Relaxed structures: MoIr3

In MoIr3, one Ir atom in 18 was replaced by Co, Ni or Cu. All runs used one cell of 24 atoms, in which the atoms and the lattice relaxed.

MoIr3 (P63/mmc), relaxed in r2SCAN:
{"group": "P6_3/mmc", "cell": {"a": 5.502, "c": 4.388}, "sites": [["Ir", "6h", 0.1662, 0.3324, 0.75], ["Mo", "2c", "1/3", "2/3", 0.25]]}

Co substituting for Ir in MoIr3 (P63/mmc), 1 in 18, relaxed in r2SCAN:
24
Lattice="-2.7424 -4.7473 4.3736 5.4844 0 4.3734 -2.7424 4.7473 4.3736" pbc="T T T"
Ir -0.003 -1.579 3.284
Ir -1.367 0.791 3.276
Ir 1.374 0.81 3.277
Ir -2.742 -3.172 5.467
Mo 0 -3.143 5.483
Ir -1.351 -0.802 5.486
Ir 1.351 -0.802 5.485
Ir 4.112 -0.792 5.467
Mo -2.742 1.579 5.467
Ir 0.002 1.573 5.477
Mo 2.742 1.604 5.451
Ir -1.37 3.956 5.467
Ir 1.368 -3.938 7.657
Mo -2.714 -1.581 7.653
Co 0 -1.578 7.654
Mo 2.713 -1.581 7.654
Ir -4.118 0.791 7.658
Ir -1.358 0.778 7.654
Ir 1.358 0.778 7.653
Mo 0 3.171 7.654
Ir 2.745 3.168 7.65
Ir -1.351 -0.802 9.822
Ir 1.351 -0.802 9.821
Ir -0.003 1.573 9.831

Co substituting for Ir in MoIr3 (P63/mmc), 1 in 18, relaxed in PBEsol:
24
Lattice="-2.731 -4.7285 4.3564 5.4618 0 4.3562 -2.731 4.7285 4.3564" pbc="T T T"
Ir -0.002 -1.574 3.271
Ir -1.362 0.788 3.263
Ir 1.369 0.805 3.264
Ir -2.731 -3.158 5.445
Ir 4.095 -0.789 5.446
Mo -2.731 1.573 5.445
Mo 2.73 1.597 5.429
Ir -1.364 3.94 5.445
Mo 0 -3.132 5.462
Ir -1.347 -0.798 5.463
Ir 1.346 -0.797 5.463
Ir 0.002 1.568 5.454
Ir 1.362 -3.924 7.627
Mo -2.703 -1.575 7.623
Co 0 -1.576 7.624
Mo 2.703 -1.575 7.625
Ir -4.1 0.788 7.628
Ir -1.353 0.775 7.624
Ir 1.353 0.775 7.623
Mo 0 3.158 7.624
Ir 2.733 3.155 7.62
Ir -1.347 -0.797 9.784
Ir 1.346 -0.798 9.784
Ir -0.002 1.568 9.793

Ni substituting for Ir in MoIr3 (P63/mmc), 1 in 18, relaxed in r2SCAN:
24
Lattice="-2.744 -4.7485 4.3771 5.4882 0 4.3772 -2.744 4.7485 4.3771" pbc="T T T"
Ir -0.004 -1.58 3.288
Ir -1.364 0.798 3.273
Ir 1.365 0.808 3.274
Ir -2.744 -3.175 5.471
Mo 0.002 -3.146 5.48
Ir -1.36 -0.803 5.476
Ir 1.356 -0.803 5.478
Ir 4.114 -0.795 5.472
Mo -2.744 1.58 5.471
Ir 0.004 1.568 5.485
Mo 2.742 1.602 5.463
Ir -1.37 3.954 5.471
Ir 1.379 -3.941 7.669
Mo -2.716 -1.579 7.66
Ni 0 -1.588 7.66
Mo 2.716 -1.579 7.66
Ir -4.124 0.798 7.67
Ir -1.363 0.787 7.66
Ir 1.363 0.787 7.66
Mo 0 3.177 7.66
Ir 2.748 3.169 7.654
Ir -1.356 -0.803 9.842
Ir 1.36 -0.803 9.844
Ir -0.004 1.568 9.835

Ni substituting for Ir in MoIr3 (P63/mmc), 1 in 18, relaxed in PBEsol:
24
Lattice="-2.7326 -4.7301 4.3597 5.4652 0 4.3597 -2.7326 4.7301 4.3597" pbc="T T T"
Ir -0.003 -1.575 3.276
Ir -1.359 0.794 3.26
Ir 1.361 0.802 3.262
Ir -2.733 -3.16 5.45
Mo -2.733 1.573 5.45
Mo 2.73 1.595 5.441
Ir -1.365 3.939 5.449
Mo 0.002 -3.135 5.459
Ir -1.354 -0.799 5.454
Ir 1.351 -0.798 5.456
Ir 4.097 -0.791 5.451
Ir 0.004 1.564 5.461
Ir 1.372 -3.928 7.637
Mo -2.707 -1.573 7.63
Ni 0 -1.582 7.629
Mo 2.707 -1.573 7.629
Ir -4.106 0.794 7.639
Ir -1.357 0.784 7.63
Ir 1.357 0.784 7.629
Mo 0 3.164 7.629
Ir 2.736 3.155 7.624
Ir -1.351 -0.798 9.803
Ir 1.354 -0.799 9.805
Ir -0.004 1.564 9.797

Cu substituting for Ir in MoIr3 (P63/mmc), 1 in 18, relaxed in r2SCAN:
24
Lattice="-2.7461 -4.7536 4.383 5.4942 0 4.3843 -2.7461 4.7536 4.383" pbc="T T T"
Ir -0.01 -1.581 3.296
Ir -1.361 0.804 3.272
Ir 1.358 0.807 3.275
Ir -2.746 -3.18 5.479
Mo 0.006 -3.154 5.476
Ir -1.372 -0.809 5.472
Ir 1.363 -0.808 5.475
Ir 4.12 -0.796 5.48
Mo -2.746 1.579 5.479
Ir 0.005 1.565 5.492
Mo 2.743 1.6 5.483
Ir -1.372 3.957 5.479
Ir 1.39 -3.947 7.684
Mo -2.726 -1.585 7.673
Cu 0.001 -1.571 7.671
Mo 2.728 -1.585 7.669
Ir -4.13 0.804 7.686
Ir -1.371 0.799 7.672
Ir 1.374 0.799 7.67
Mo 0.001 3.183 7.671
Ir 2.759 3.172 7.663
Ir -0.003 1.565 9.85
Ir -1.361 -0.808 9.867
Ir 1.374 -0.809 9.87

Cu substituting for Ir in MoIr3 (P63/mmc), 1 in 18, relaxed in PBEsol:
24
Lattice="-2.7344 -4.735 4.3655 5.4705 0 4.3666 -2.7344 4.735 4.3655" pbc="T T T"
Ir -0.009 -1.577 3.283
Ir -1.357 0.8 3.26
Ir 1.353 0.8 3.263
Ir -1.365 -0.804 5.45
Ir -2.734 -3.164 5.457
Mo 0.005 -3.143 5.455
Ir 1.358 -0.803 5.453
Ir 4.103 -0.793 5.459
Mo -2.734 1.573 5.457
Ir 0.005 1.562 5.469
Mo 2.731 1.592 5.46
Ir -1.366 3.942 5.457
Mo -2.715 -1.578 7.642
Cu 0.001 -1.569 7.64
Mo 2.717 -1.578 7.639
Ir -1.365 0.795 7.641
Ir 1.367 0.795 7.64
Mo 0.001 3.169 7.64
Ir 2.745 3.158 7.632
Ir 1.383 -3.935 7.652
Ir -4.112 0.8 7.654
Ir -1.356 -0.803 9.827
Ir 1.367 -0.804 9.831
Ir -0.003 1.562 9.812
